Crystal record: Ni6IrCo (P4/mmm)

This crystal was built from Mn6IrCo (P4/mmm) by replacing Mn by Ni.

Structure relaxed by r2SCAN in the program VASP. Also run on that structure: OFR2 (VASP). Relaxed separately: PBEsol (VASP) and the machine-learned potential MACE-MPA-0.

Computing times, on virtual CPUs of a shared AMD EPYC server
Method | k-points | One run
r2SCAN (VASP) | 8×8×11 | not given
r2SCAN (GPAW) | 8×8×11 | 19 min on 8 CPUs
PBEsol (VASP) | 8×8×11 | not given
OFR2 (VASP) | 8×8×11 | not given
MACE-MPA-0 | n/a | under 1 s on 1 CPU
One run is the wall time to compute the 8-atom cell from scratch, at fixed geometry with those k-points, plus any analysis of its bands, orbitals and charges, which differs between methods.

r2SCAN tends to overstate a metal's moments. OFR2 is an orbital-free form of r2SCAN, made for metals, which takes the density's Laplacian in place of the kinetic energy density. The density of states is a broadened average over interpolated bands, and can be 20% or more from the value at the Fermi level itself. The spins were started parallel, and another order may lie lower.

The crystal is tetragonal (P4/mmm). Its primitive cell in POSCAR format:
Ni6IrCo
1.0
5.0631 0 0
0 5.0631 0
0 0 3.5004
Ni Co Ir
6 1 1
Direct
0 0.5 0.5
0.5 0 0.5
0.2452 0.2452 0
0.7548 0.7548 0
0.7548 0.2452 0
0.2452 0.7548 0
0 0 0.5
0.5 0.5 0.5

At 0 K, MACE-MPA-0 finds no imaginary vibration in a supercell of 64 atoms.

Property | r2SCAN | PBEsol | MACE-MPA-0 | OFR2
Formation energy (eV/atom) | 0.020 | 0.044 | 0.032 | n/a
Spin moment per atom (μB) | 0.94 | 0.74 | n/a | 0.82
Volume per atom (Å³) | 11.22 | 10.95 | 11.48 | n/a
Bulk modulus (GPa) | n/a | n/a | 235 | n/a
Density of states at E_F (states/eV per atom) | 1.14 | 1.70 | n/a | 1.47

It has no band gap in r2SCAN, and the states at the Fermi level are mainly Ni d.